Relaxed structures: Mg3N2

In Mg3N2, one N atom in 16 (site 1 of 2) was replaced by F or Se. All runs used one cell of 40 atoms, in which the atoms and the lattice relaxed.

F substituting for N (site 1 of 2) in Mg3N2 (Ia-3), 1 in 16, relaxed in r2SCAN:
{"group": "R3", "cell": {"a": 14.052, "c": 8.744}, "sites": [["F", "3a", 0, 0, 0.6393], ["Mg", "9b", 0.0002, 0.7278, 0.7658], ["Mg", "9b", 0.0005, 0.2721, 0.2273], ["Mg", "9b", 0.0113, 0.4866, 0.2532], ["Mg", "9b", 0.0649, 0.1642, 0.8912], ["Mg", "9b", 0.0751, 0.9165, 0.369], ["Mg", "9b", 0.1534, 0.8074, 0.0703], ["Mg", "9b", 0.1631, 0.0985, 0.1025], ["Mg", "9b", 0.1654, 0.0778, 0.6203], ["N", "9b", 0.0085, 0.7717, 0.5205], ["N", "9b", 0.0755, 0.1825, 0.1355], ["N", "9b", 0.1047, 0.43, 0.1408], ["N", "9b", 0.1666, 0.3336, 0.829], ["N", "9b", 0.1813, 0.1062, 0.8547]]}

F substituting for N (site 1 of 2) in Mg3N2 (Ia-3), 1 in 16, relaxed in PBEsol:
{"group": "R3", "cell": {"a": 14.075, "c": 8.754}, "sites": [["F", "3a", 0, 0, 0.6345], ["Mg", "9b", 0.0003, 0.2724, 0.2272], ["Mg", "9b", 0.0004, 0.7274, 0.7661], ["Mg", "9b", 0.0111, 0.486, 0.2535], ["Mg", "9b", 0.0645, 0.164, 0.8906], ["Mg", "9b", 0.0749, 0.9158, 0.3694], ["Mg", "9b", 0.1528, 0.8071, 0.07], ["Mg", "9b", 0.163, 0.0987, 0.1032], ["Mg", "9b", 0.1662, 0.0778, 0.6209], ["N", "9b", 0.0085, 0.7719, 0.521], ["N", "9b", 0.0752, 0.1823, 0.1356], ["N", "9b", 0.1049, 0.4301, 0.1403], ["N", "9b", 0.1666, 0.3335, 0.8289], ["N", "9b", 0.1812, 0.1065, 0.855]]}

Se substituting for N (site 1 of 2) in Mg3N2 (Ia-3), 1 in 16, relaxed in r2SCAN:
{"group": "R-3", "cell": {"a": 14.321, "c": 8.71}, "sites": [["Mg", "18f", 0.0036, 0.7293, 0.2712], ["Mg", "18f", 0.0061, 0.4825, 0.7613], ["Mg", "18f", 0.0638, 0.1613, 0.3919], ["Mg", "18f", 0.0835, 0.9, 0.8757], ["N", "9e", 0, 0.5, 0], ["N", "18f", 0.0057, 0.7635, 0.0247], ["N", "18f", 0.0735, 0.179, 0.642], ["Se", "3a", 0, 0, 0]]}

Se substituting for N (site 1 of 2) in Mg3N2 (Ia-3), 1 in 16, relaxed in PBEsol:
{"group": "R-3", "cell": {"a": 14.33, "c": 8.723}, "sites": [["Mg", "18f", 0.0037, 0.7289, 0.7716], ["Mg", "18f", 0.0061, 0.4821, 0.2616], ["Mg", "18f", 0.0635, 0.1611, 0.8911], ["Mg", "18f", 0.0832, 0.8995, 0.3752], ["N", "9d", 0, 0.5, 0.5], ["N", "18f", 0.0055, 0.7636, 0.5254], ["N", "18f", 0.0734, 0.1792, 0.1416], ["Se", "3b", 0, 0, 0.5]]}
